Crystal record: Sb8Te3Se2S7 (Pm)

This crystal was modelled from Sb2Se3 (Pnma) by replacing 58.3% of the Se by S in an ordered pattern, then replacing 60% of the Se by Te in an ordered pattern.

Method
PBE+D3(BJ): plane-wave DFT (VASP), gave the structure
HSE06@PBE: hybrid DFT (GPAW), at the PBE+D3(BJ) geometry

Computing times, on virtual CPUs of a shared server
Method | k-points | One run
PBE+D3(BJ) (VASP) | 2×6×2 | not given
r2SCAN+rVV10 (VASP) | 2×6×2 | not given
HSE06@PBE (GPAW) | 1×3×1 | 93 s on 6 CPUs
One run is the wall time to compute the 20-atom cell from scratch, at fixed geometry with those k-points, plus any analysis of its bands, orbitals and charges, which differs between methods.

The HSE06@PBE k-mesh misses a band edge, which was reached by a step of 0.08 eV along the PBE+D3(BJ) bands. Spin-orbit coupling is left out of the properties listed below, though the crystal holds Te. The formation energy's elemental references include the S8 molecule.

Properties
Property | PBE+D3(BJ) | HSE06@PBE
Band gap (eV) | 0.54 | 0.92
Formation energy (eV/atom) | −0.269 | n/a
Volume per atom (Å³) | 26.08 | n/a

In PBE+D3(BJ) the gap is nearly direct.

Stability
At 0 K, the machine-learned potential PET-MAD-S 1.6+D3(BJ) finds no imaginary vibration in a supercell of 80 atoms.

Structure
The crystal is monoclinic (Pm). Its primitive cell in POSCAR format:
Sb8Te3Se2S7
1.0
-0.0631 0 -11.1082
0 3.9601 0
11.8558 0 0.0643
S Te Se Sb
7 3 2 8
Direct
0.8776 0.75 0.9569
0.1346 0.25 0.0353
0.3703 0.25 0.5427
0.6274 0.75 0.4642
0.9449 0.75 0.6166
0.0545 0.25 0.3894
0.4404 0.25 0.8753
0.809 0.25 0.2252
0.2957 0.75 0.2733
0.7009 0.25 0.7312
0.1891 0.75 0.7773
0.5506 0.75 0.1219
0.9846 0.75 0.1433
0.0286 0.25 0.849
0.4735 0.25 0.3571
0.5222 0.75 0.6497
0.6708 0.25 0.0162
0.3273 0.75 0.9682
0.1655 0.75 0.4863
0.8324 0.25 0.5209